Orthorhombic Nb3CrN4 from first principles

This crystal was modelled from Nb3VN4 (Imm2; itself made from NbN by substitution) by replacing V by Cr.

The DFT code relaxed the cell in PBEsol, with the DFT code's soft PAW datasets, plane waves to 420 eV, Gaussian smearing of 0.1 eV. A copy was also relaxed with the machine-learned potential PET-OMat-S.

Computing times, on virtual CPUs of a shared Intel Xeon (Granite Rapids) server
Method | k-points | One run
PBEsol | 11×11×11 | 3.5 min on 1 CPU
r2SCAN | 11×11×11 | 98 s on 2 CPUs
PET-OMat-S | n/a | under 1 s on 1 CPU
One run is the wall time to compute the 8-atom cell from scratch, at fixed geometry with those k-points, plus any analysis of its bands, orbitals and charges, which differs between methods.

The properties listed below are for a state with no moment on Cr. The density of states is a broadened average over interpolated bands, and can be 20% or more from the value at the Fermi level itself.

The crystal is orthorhombic (Imm2). Its primitive cell in POSCAR format:
Nb3CrN4
1.0
-1.4445 5.5757 2.4872
1.4445 -5.5757 2.4872
1.4445 5.5757 -2.4872
N Cr Nb
4 1 3
Direct
0.714 0.3363 0.3777
0.2096 0.3291 0.8805
0.4486 0.3291 0.1195
0.9586 0.3363 0.6223
0.1683 0.6683 0.5
0.6659 0.6659 0
0.4152 0.6676 0.7476
0.9199 0.6676 0.2524

Method | Formation energy (eV/atom) | Volume per atom (Å³) | Bulk modulus (GPa) | Density of states at E_F (states/eV per atom)
PBEsol | −1.095 | 10.02 | n/a | 0.37
PET-OMat-S | −0.920 | 10.45 | 289 | n/a

It has no band gap in PBEsol, and the states at the Fermi level are mainly Cr d and Nb d.

At 0 K, PET-OMat-S finds no imaginary vibration in a supercell of 64 atoms.